Relaxed structures: GeSiO4

In GeSiO4, one Ge atom in 4 was replaced by Ti, Ga or Ta. All runs used one cell of 24 atoms, in which the atoms and the lattice relaxed.

Ti substituting for Ge in GeSiO4 (Cmmm), 1 in 4, relaxed in r2SCAN (VASP):
{"group": "Immm", "cell": {"a": 6.085, "b": 6.156, "c": 11.144}, "sites": [["Ge", "2b", 0, 0.5, 0.5], ["Ge", "4j", 0, 0.5, 0.251], ["O", "4g", 0, 0.1827, 0], ["O", "4h", 0, 0.1854, 0.5], ["O", "8l", 0, 0.1867, 0.2484], ["O", "8m", 0.2029, 0.5, 0.3756], ["O", "8m", 0.208, 0.5, 0.1285], ["Si", "4i", 0, 0, 0.1245], ["Si", "4i", 0, 0, 0.3735], ["Ti", "2d", 0, 0.5, 0]]}

Ti substituting for Ge in GeSiO4 (Cmmm), 1 in 4, relaxed in PBEsol (VASP):
{"group": "Immm", "cell": {"a": 6.101, "b": 6.169, "c": 11.167}, "sites": [["Ge", "2d", 0, 0.5, 0], ["Ge", "4j", 0, 0.5, 0.2492], ["O", "4g", 0, 0.1852, 0], ["O", "4h", 0, 0.1832, 0.5], ["O", "8l", 0, 0.1865, 0.2516], ["O", "8m", 0.2027, 0.5, 0.1244], ["O", "8m", 0.2075, 0.5, 0.3722], ["Si", "4i", 0, 0, 0.1264], ["Si", "4i", 0, 0, 0.3757], ["Ti", "2b", 0, 0.5, 0.5]]}

Ga substituting for Ge in GeSiO4 (Cmmm), 1 in 4, relaxed in r2SCAN (VASP):
{"group": "Immm", "cell": {"a": 6.055, "b": 6.164, "c": 11.132}, "sites": [["Ga", "2b", 0, 0.5, 0.5], ["Ge", "2d", 0, 0.5, 0], ["Ge", "4j", 0, 0.5, 0.2517], ["O", "4g", 0, 0.1857, 0], ["O", "4h", 0, 0.1827, 0.5], ["O", "8l", 0, 0.1866, 0.2526], ["O", "8m", 0.2022, 0.5, 0.1249], ["O", "8m", 0.2102, 0.5, 0.3708], ["Si", "4i", 0, 0, 0.127], ["Si", "4i", 0, 0, 0.3776]]}

Ta substituting for Ge in GeSiO4 (Cmmm), 1 in 4, spin-polarized, relaxed in r2SCAN (VASP):
{"group": "Immm", "cell": {"a": 6.074, "b": 6.205, "c": 11.344}, "sites": [["Ge", "2d", 0, 0.5, 0], ["Ge", "4j", 0, 0.5, 0.2458], ["O", "4g", 0, 0.1841, 0], ["O", "4h", 0, 0.1796, 0.5], ["O", "8l", 0, 0.1866, 0.2528], ["O", "8m", 0.2032, 0.5, 0.1226], ["O", "8m", 0.2105, 0.5, 0.3649], ["Si", "4i", 0, 0, 0.1284], ["Si", "4i", 0, 0, 0.3739], ["Ta", "2b", 0, 0.5, 0.5]]}

Ta substituting for Ge in GeSiO4 (Cmmm), 1 in 4, spin-polarized, relaxed in PBEsol (VASP):
{"group": "Immm", "cell": {"a": 6.089, "b": 6.224, "c": 11.383}, "sites": [["Ge", "2b", 0, 0.5, 0.5], ["Ge", "4j", 0, 0.5, 0.2544], ["O", "4g", 0, 0.1801, 0], ["O", "4h", 0, 0.1837, 0.5], ["O", "8l", 0, 0.1858, 0.2476], ["O", "8m", 0.2035, 0.5, 0.3776], ["O", "8m", 0.209, 0.5, 0.1338], ["Si", "4i", 0, 0, 0.126], ["Si", "4i", 0, 0, 0.3719], ["Ta", "2d", 0, 0.5, 0]]}
